Fe2AsCl (P4mm)

The starting structure is that of FeSe (P4/nmm), with Se replaced by equal parts of As and Cl in one ordered arrangement.

rev-vdW-DF2: plane-wave DFT (VASP), gave the structure

Computing times, on virtual CPUs of a shared server
Method | k-points | One run
rev-vdW-DF2 (VASP) | 11×11×6 | 78 s on 2 CPUs
One run is the wall time to compute the 4-atom cell from scratch, at fixed geometry with those k-points, plus any analysis of its bands, orbitals and charges, which differs between methods.

The density of states is a broadened average over interpolated bands, and can be 20% or more from the value at the Fermi level itself. The Fermi velocity is from interpolated bands, which at times puts it 10 to 20% too low. Bulk Fe2AsCl was computed with parallel spins. At its relaxed geometry under rev-vdW-DF2, the lower of two antiparallel starts ends within 15 meV per magnetic atom, so the true order is left open.

data_Fe2AsCl
_symmetry_space_group_name_H-M 'P4mm'
_symmetry_Int_Tables_number 99
_cell_length_a 3.439
_cell_length_b 3.439
_cell_length_c 6.002
_cell_angle_alpha 90
_cell_angle_beta 90
_cell_angle_gamma 90
loop_
_atom_site_label
_atom_site_fract_x
_atom_site_fract_y
_atom_site_fract_z
Cl1 0 0 0.7151
Fe1 0 0.5 0.0002
As1 0.5 0.5 0.2845

Property | rev-vdW-DF2
Formation energy (eV/atom) | −0.111
Spin moment per atom (μB) | 1.16
Volume per atom (Å³) | 17.75
Density of states at E_F (states/eV per atom) | 0.51
Mean Fermi velocity (10⁵ m/s) | 2.8

It has no band gap in rev-vdW-DF2, and the states at the Fermi level are mainly Fe d.